Relaxed structures: Sc2InN3

A uniaxial stress strained Sc2InN3 along [010]. Positive strain is tensile. The atoms and the rest of the lattice relaxed, so that the only stress is the imposed one.

Sc2InN3 (Immm), -1% uniaxial strain along [010], relaxed in PBE (VASP):
{"group": "Immm", "cell": {"a": 3.262, "b": 4.543, "c": 9.718}, "sites": [["In", "2a", 0, 0, 0], ["N", "2d", 0, 0.5, 0], ["N", "4j", 0, 0.5, 0.3237], ["Sc", "4i", 0, 0, 0.3327]]}

Sc2InN3 (Immm), -2% uniaxial strain along [010], relaxed in PBE (VASP):
{"group": "Immm", "cell": {"a": 3.271, "b": 4.497, "c": 9.75}, "sites": [["In", "2a", 0, 0, 0], ["N", "2d", 0, 0.5, 0], ["N", "4j", 0, 0.5, 0.3233], ["Sc", "4i", 0, 0, 0.3325]]}

Sc2InN3 (Immm), -3% uniaxial strain along [010], relaxed in PBE (VASP):
{"group": "Immm", "cell": {"a": 3.28, "b": 4.451, "c": 9.785}, "sites": [["In", "2a", 0, 0, 0], ["N", "2d", 0, 0.5, 0], ["N", "4j", 0, 0.5, 0.323], ["Sc", "4i", 0, 0, 0.3324]]}

Sc2InN3 (Immm), -3% uniaxial strain along [010], other dimensions held, relaxed in PBE (VASP):
{"group": "Immm", "cell": {"a": 3.253, "b": 4.451, "c": 9.687}, "sites": [["In", "2a", 0, 0, 0], ["N", "2d", 0, 0.5, 0], ["N", "4j", 0, 0.5, 0.3233], ["Sc", "4i", 0, 0, 0.3326]]}
